Crystal record: HfTi5C3N3 (Cm)

The starting structure is that of TiN (Fm-3m), with 1/2 of the N replaced by C and 1/6 of the Ti replaced by Hf in one ordered arrangement.

Structure relaxed by r2SCAN in the program VASP. Relaxed separately: PBEsol (Quantum ESPRESSO) and the machine-learned potential PET-MAD-S 1.6.

Computing times, on virtual CPUs of a shared Intel Xeon server
Method | k-points | One run
r2SCAN (VASP) | 10×5×10 | not given
PBEsol (Quantum ESPRESSO) | 10×5×10 | 2.9 min on 16 CPUs
rSCAN (VASP) | 10×5×10 | not given
PET-MAD-S 1.6 | n/a | under 1 s on 1 CPU
One run is the wall time to compute the 12-atom cell from scratch, at fixed geometry with those k-points, plus any analysis of its bands, orbitals and charges, which differs between methods.

The formation energy's elemental references include diamond-cubic C. The density of states is a broadened average over interpolated bands, and can be 20% or more from the value at the Fermi level itself.

{"space_group": "Cm (No. 8)", "abc_angstrom": [13.404, 3.065, 6.143], "angles": [90, 103.22, 90], "sites": [["C", "2a", 0.1676, 0, 0.0949], ["C", "2a", 0.8371, 0, 0.9189], ["C", "2a", 0.4961, 0, 0.7449], ["N", "2a", 0.1655, 0, 0.5724], ["N", "2a", 0.8339, 0, 0.4173], ["N", "2a", 0.5, 0, 0.2535], ["Ti", "2a", 0.9992, 0, 0.0011], ["Ti", "2a", 0.9958, 0, 0.4993], ["Ti", "2a", 0.667, 0, 0.3303], ["Ti", "2a", 0.3349, 0, 0.1656], ["Ti", "2a", 0.3364, 0, 0.6702], ["Hf", "2a", 0.6665, 0, 0.8315]]}

Formation energy (eV/atom): r2SCAN gives −1.540, PBEsol gives −1.454, PET-MAD-S 1.6 gives −1.557
Volume per atom (Å³): r2SCAN gives 10.24, PBEsol gives 10.00, PET-MAD-S 1.6 gives 10.24
Bulk modulus (GPa): PET-MAD-S 1.6 gives 259
Density of states within 0.4 eV of E_F (states/eV per atom): r2SCAN gives 0.30, PBEsol gives 0.30

It has no band gap in r2SCAN, and the states at the Fermi level are mainly Ti d.

At 0 K, PET-MAD-S 1.6 finds no imaginary vibration in a supercell of 24 atoms.